Computed properties of Sc5PBiAs3 (Imm2)

This crystal was modelled from Sc5SbBi4 (Immm) by replacing Sb by P, then replacing 75% of the Bi by As in an ordered pattern.

Structure relaxed by r2SCAN in the program VASP. Relaxed separately: PBEsol (VASP) and the machine-learned potential PET-OMat-S.

Computing times, on virtual CPUs of a shared Intel Xeon server
Method | k-points | One run
r2SCAN (VASP) | 8×8×8 | 2.8 min on 12 CPUs
PBEsol (VASP) | 8×8×8 | 2.6 min on 6 CPUs
PET-OMat-S | n/a | under 1 s on 1 CPU
One run is the wall time to compute the 10-atom cell from scratch, at fixed geometry with those k-points, plus any analysis of its bands, orbitals and charges, which differs between methods.

The formation energy's elemental references include orthorhombic P. The density of states is a broadened average over interpolated bands, and can be 20% or more from the value at the Fermi level itself.

Property | r2SCAN | PBEsol | PET-OMat-S
Formation energy (eV/atom) | −1.434 | −1.261 | −1.212
Volume per atom (Å³) | 21.50 | 20.73 | 21.59
Bulk modulus (GPa) | n/a | n/a | 78
Density of states within 0.4 eV of E_F (states/eV per atom) | 0.16 | 0.21 | n/a

It has no band gap in r2SCAN, and the states at the Fermi level are mainly Sc d.

At 0 K, PET-OMat-S finds no imaginary vibration in a supercell of 80 atoms. Its r2SCAN energy of mixing from Sc5PBi4 and Sc5PAs4 in the Immm structure is +28 meV/atom.

The crystal is orthorhombic (Imm2). Its primitive cell in POSCAR format:
Sc5PBiAs3
1.0
-3.8904 0 0
0 5.5943 0
1.9452 -2.7971 -9.8808
Sc P As Bi
5 1 3 1
Direct
0.0019 0.0019 0.0037
0.8108 0.8108 0.6216
0.2007 0.2007 0.4015
0.5854 0.5854 0.1708
0.4012 0.4012 0.8024
0.9958 0.4958 0.9917
0.4045 0.9045 0.809
0.5991 0.0991 0.1982
0.8021 0.3021 0.6041
0.1985 0.6985 0.397